Relaxed structures: Sc3CoAu2

In Sc3CoAu2, every Au atom was replaced by Cu, Ag or Pt. Each began in the structure of Sc3CoAu2, and the atoms and the lattice relaxed within its symmetry.

Sc3CoAu2 (P4/mmm), spin-polarized, relaxed in LDA (GPAW):
{"group": "P4/mmm", "cell": {"a": 3.189, "c": 9.96}, "sites": [["Au", "2h", 0.5, 0.5, 0.1787], ["Co", "1d", 0.5, 0.5, 0.5], ["Sc", "1a", 0, 0, 0], ["Sc", "2g", 0, 0, 0.3538]]}

Sc3CoPt2 (P4/mmm), spin-polarized, relaxed in PBEsol (VASP):
{"group": "P4/mmm", "cell": {"a": 3.222, "c": 9.521}, "sites": [["Co", "1d", 0.5, 0.5, 0.5], ["Pt", "2h", 0.5, 0.5, 0.1705], ["Sc", "1a", 0, 0, 0], ["Sc", "2g", 0, 0, 0.3429]]}

Sc3CoPt2 (P4/mmm), spin-polarized, relaxed in LDA (GPAW):
{"group": "P4/mmm", "cell": {"a": 3.191, "c": 9.381}, "sites": [["Co", "1d", 0.5, 0.5, 0.5], ["Pt", "2h", 0.5, 0.5, 0.1711], ["Sc", "1a", 0, 0, 0], ["Sc", "2g", 0, 0, 0.3444]]}

Sc3CoCu2 (P4/mmm), held on the lattice of Sc3CoAu2, spin-polarized, relaxed in PBEsol (VASP):
{"group": "P4/mmm", "cell": {"a": 3.221, "c": 10.118}, "sites": [["Co", "1d", 0.5, 0.5, 0.5], ["Cu", "2h", 0.5, 0.5, 0.1705], ["Sc", "1a", 0, 0, 0], ["Sc", "2g", 0, 0, 0.3465]]}
